Computed properties of In4GaPAs4 (I4mm)

The starting structure is that of InAs (Fm-3m), with 1/5 of the As replaced by P and 1/5 of the In replaced by Ga in one ordered arrangement.

Quantum ESPRESSO relaxed the cell in PBE, with GBRV 1.5 ultrasoft PBE pseudopotentials, cutoffs of 50 Ry for the orbitals and 400 Ry for the density, and Gaussian smearing of 0.1 eV. A copy was also relaxed with the machine-learned potential PET-OMat-S.

Computing times, on virtual CPUs of a shared server
Method | k-points | One run
PBE (Quantum ESPRESSO) | 7×7×7 | 5.9 min on 8 CPUs
PET-OMat-S | n/a | under 1 s on 1 CPU
One run is the wall time to compute the 10-atom cell from scratch, at fixed geometry with those k-points, plus any analysis of its bands, orbitals and charges, which differs between methods.

A machine-learned potential finds that this structure, once disturbed, distorts and gains at least 10 meV per atom. The density of states is a broadened average over interpolated bands, and can be 20% or more from the value at the Fermi level itself. The formation energy's elemental references include orthorhombic P.

The crystal is tetragonal (I4mm). Its primitive cell in extended XYZ format, in Å:
10
Lattice="3.9886 0 0 0 0 -3.9886 1.9943 14.1294 1.9943" pbc="T T T"
P 1.994 8.298 -1.994
Ga 1.994 5.763 -1.994
As 3.989 0.012 0
As 1.994 3.054 -1.994
As 3.989 5.659 0
As 3.989 11.248 0
In 3.989 2.831 0
In 3.989 8.436 0
In 1.994 11.163 -1.994
In 1.994 0.055 -1.994

Property | Method and value
Formation energy (eV/atom) | PBE gives −0.017, PET-OMat-S gives −0.006
Volume per atom (Å³) | PBE gives 22.48, PET-OMat-S gives 22.78
Density of states at E_F (states/eV per atom) | PBE gives 0.56

It has no band gap in PBE. The tight-binding model GFN1-xTB has no result, as it failed a test of convergence.

At 0 K, PET-OMat-S finds it unstable, with imaginary vibration at the zone centre (down to 60i cm⁻¹).